Relaxed structures: GaSb

Films of GaSb with (10-10) faces were cut to different thicknesses. Each has the bulk's composition, and bare surfaces. The in-plane lattice was held at the bulk's, and all atoms relaxed.

The (10-10) surface of GaSb (P63mc), 3.7 Å film, relaxed in PBEsol (Quantum ESPRESSO):
4
Lattice="4.3024 0 0 0 7.0906 0 0 0 14.2433" pbc="T T F"
Sb 2.151 4.584 6.101
Ga 0 3.393 6.995
Ga 2.151 6.939 7.249
Sb 0 1.039 8.142

The (10-10) surface of GaSb (P63mc), 7.5 Å film, relaxed in PBEsol (Quantum ESPRESSO):
8
Lattice="4.3024 0 0 0 7.0906 0 0 0 17.9733" pbc="T T F"
Sb 2.151 4.369 6.196
Ga 2.151 6.778 7.112
Ga 0 3.769 7.643
Sb 0 1.04 7.764
Sb 0 4.585 10.209
Ga 0 0.224 10.331
Ga 2.151 3.233 10.862
Sb 2.151 0.823 11.777

The (10-10) surface of GaSb (P63mc), 11.2 Å film, relaxed in PBEsol (Quantum ESPRESSO):
12
Lattice="4.3024 0 0 0 7.0906 0 0 0 21.7032" pbc="T T F"
Sb 2.151 4.334 6.206
Ga 2.151 6.745 7.098
Ga 0 3.734 7.65
Sb 0 1.013 7.756
Sb 0 4.497 10.189
Ga 0 0.065 10.27
Ga 2.151 3.611 11.433
Sb 2.151 0.952 11.514
Sb 2.151 4.558 13.947
Ga 2.151 0.188 14.053
Ga 0 3.199 14.605
Sb 0 0.789 15.497

The (10-10) surface of GaSb (P63mc), 14.9 Å film, relaxed in PBEsol (Quantum ESPRESSO):
16
Lattice="4.3024 0 0 0 7.0906 0 0 0 25.4332" pbc="T T F"
Sb 2.151 4.316 6.207
Ga 2.151 6.728 7.091
Sb 0 0.999 7.745
Ga 0 3.724 7.653
Sb 0 4.475 10.197
Ga 0 0.04 10.253
Ga 2.151 3.597 11.446
Sb 2.151 0.941 11.494
Sb 2.151 4.486 13.939
Ga 2.151 0.051 13.988
Sb 0 0.93 15.236
Ga 0 3.585 15.18
Sb 0 4.544 17.688
Ga 0 0.178 17.78
Ga 2.151 3.183 18.343
Sb 2.151 0.771 19.226
